Computed properties of ZrVTeS7 (P1)

ZrVTeS7 was built from ZrMoTe8 (P422; itself made from NbTe4 by substitution) by replacing Mo by V, then replacing 87.5% of the Te by S in an ordered pattern.

Structure relaxed by PBEsol in the program GPAW. Relaxed separately: the machine-learned potential SevenNet-l3i5 and PBE (VASP).

Computing times, on virtual CPUs of a shared server
Method | k-points | One run
PBEsol (GPAW) | 5×5×5 | 72 s on 8 CPUs
PBE (VASP) | 5×5×5 | not given
TPSS (VASP) | 5×5×5 | not given
SevenNet-l3i5 | n/a | under 1 s on 1 CPU
One run is the wall time to compute the 10-atom cell from scratch, at fixed geometry with those k-points, plus any analysis of its bands, orbitals and charges, which differs between methods.

The density of states is a broadened average over interpolated bands, and can be 20% or more from the value at the Fermi level itself. The formation energy's elemental references include the S8 molecule.

Formation energy (eV/atom): PBEsol gives −0.678, SevenNet-l3i5 gives −0.545
Volume per atom (Å³): PBEsol gives 19.19, SevenNet-l3i5 gives 20.58, PBE gives 20.28
Bulk modulus (GPa): SevenNet-l3i5 gives 37
Density of states within 0.4 eV of E_F (states/eV per atom): PBEsol gives 0.32, PBE gives 0.34

It has no band gap in PBEsol, and the states at the Fermi level are mainly V d and S p.

At 0 K, SevenNet-l3i5 finds it unstable, with imaginary vibration in a supercell of 80 atoms (down to 39i cm⁻¹). Its PBEsol energy of mixing from ZrVTe8 and ZrVS8 in the P422 structure is +12 meV/atom.

The crystal is triclinic (P1). Its primitive cell in POSCAR format:
ZrVTeS7
1.0
3.7238 -0.0105 3.8832
3.936 -0.036 -4.0946
-0.0357 6.2866 0.0198
Zr V S Te
1 1 7 1
Direct
0.0073 0.0117 0.9946
0.0056 0.0083 0.5027
0.3266 0.8666 0.2663
0.1275 0.6666 0.7327
0.8886 0.3525 0.7356
0.3585 0.1342 0.7314
0.661 0.1106 0.2685
0.1474 0.3326 0.2727
0.654 0.8895 0.7314
0.8236 0.6273 0.264